Trigonal PbGa5P4 from first principles

This crystal was derived from InGa5P4 (R3m; itself made from InGa5As4 by substitution) by replacing In by Pb.

Quantum ESPRESSO relaxed the cell in LDA, with GBRV 1.5 ultrasoft LDA pseudopotentials, cutoffs of 50 Ry for the orbitals and 400 Ry for the density, and Gaussian smearing of 0.1 eV. A copy was also relaxed with the machine-learned potential SevenNet-0 and RPBE (VASP).

Computing times, on virtual CPUs of a shared server
Method | k-points | One run
LDA (Quantum ESPRESSO) | 9×9×9 | 7.3 min on 16 CPUs
RPBE (VASP) | 9×9×9 | not given
r2SCAN+rVV10 (VASP) | 9×9×9 | not given
SevenNet-0 | n/a | under 1 s on 1 CPU
One run is the wall time to compute the 10-atom cell from scratch, at fixed geometry with those k-points, plus any analysis of its bands, orbitals and charges, which differs between methods.

The density of states is a broadened average over interpolated bands, and can be 20% or more from the value at the Fermi level itself. The formation energy's elemental references include orthorhombic P.

The crystal is trigonal (R3m). Its primitive cell in JSON:
{"lattice_angstrom": [[-3.8446, 0.0, 0.0], [1.9223, -3.3296, 0.0], [1.9223, 1.1099, 16.5316]], "species": ["P", "P", "P", "P", "Ga", "Ga", "Ga", "Ga", "Ga", "Pb"], "fractional": [[0.1115, 0.0557, 0.1672], [0.904, 0.452, 0.3559], [0.6957, 0.8479, 0.5436], [0.4876, 0.2438, 0.7314], [0.0184, 0.0092, 0.0275], [0.8096, 0.4048, 0.2144], [0.6015, 0.8008, 0.4023], [0.3932, 0.1966, 0.5899], [0.1853, 0.5926, 0.7779], [0.2933, 0.6466, 0.9399]]}

Formation energy (eV/atom): LDA gives −0.240, SevenNet-0 gives −0.268, RPBE gives −0.245
Volume per atom (Å³): LDA gives 21.16, SevenNet-0 gives 22.65, RPBE gives 23.42
Bulk modulus (GPa): SevenNet-0 gives 54
Density of states at E_F (states/eV per atom): LDA gives 0.10, RPBE gives 0.12

It has no band gap in LDA, and the states at the Fermi level are mainly Ga p and Pb p. The tight-binding model GFN1-xTB disagrees on the volume per atom, giving 25.07 Å³.

At 0 K, SevenNet-0 finds a vibration that is very soft or unstable.